Relaxed structures: Ba2TiPbO6

Biaxial strain was applied to Ba2TiPbO6 in the (001) plane. Positive strain is tensile. The atoms and the rest of the lattice relaxed, so that the only stress is the imposed one.

Ba2TiPbO6 (Fm-3m), -1.2% biaxial strain in the (001) plane, relaxed in PBEsol (VASP):
{"group": "I4/mmm", "cell": {"a": 5.767, "c": 8.325}, "sites": [["Ba", "4d", 0, 0.5, 0.25], ["O", "4e", 0, 0, 0.2379], ["O", "8h", 0.2381, 0.2381, 0], ["Pb", "2b", 0, 0, 0.5], ["Ti", "2a", 0, 0, 0]]}

Ba2TiPbO6 (Fm-3m), -2.4% biaxial strain in the (001) plane, relaxed in PBEsol (VASP):
{"group": "I4/mmm", "cell": {"a": 5.697, "c": 8.399}, "sites": [["Ba", "4d", 0, 0.5, 0.25], ["O", "4e", 0, 0, 0.2379], ["O", "8h", 0.2382, 0.2382, 0], ["Pb", "2b", 0, 0, 0.5], ["Ti", "2a", 0, 0, 0]]}

Ba2TiPbO6 (Fm-3m), -3.6% biaxial strain in the (001) plane, relaxed in PBEsol (VASP):
{"group": "I4/mmm", "cell": {"a": 5.627, "c": 8.477}, "sites": [["Ba", "4d", 0, 0.5, 0.25], ["O", "4e", 0, 0, 0.2378], ["O", "8h", 0.2384, 0.2384, 0], ["Pb", "2b", 0, 0, 0.5], ["Ti", "2a", 0, 0, 0]]}

Ba2TiPbO6 (Fm-3m), -3.6% biaxial strain in the (001) plane, other dimensions held, relaxed in PBEsol (VASP):
{"group": "I4/mmm", "cell": {"a": 5.627, "c": 8.255}, "sites": [["Ba", "4d", 0, 0.5, 0.25], ["O", "4e", 0, 0, 0.2381], ["O", "8h", 0.2385, 0.2385, 0], ["Pb", "2b", 0, 0, 0.5], ["Ti", "2a", 0, 0, 0]]}
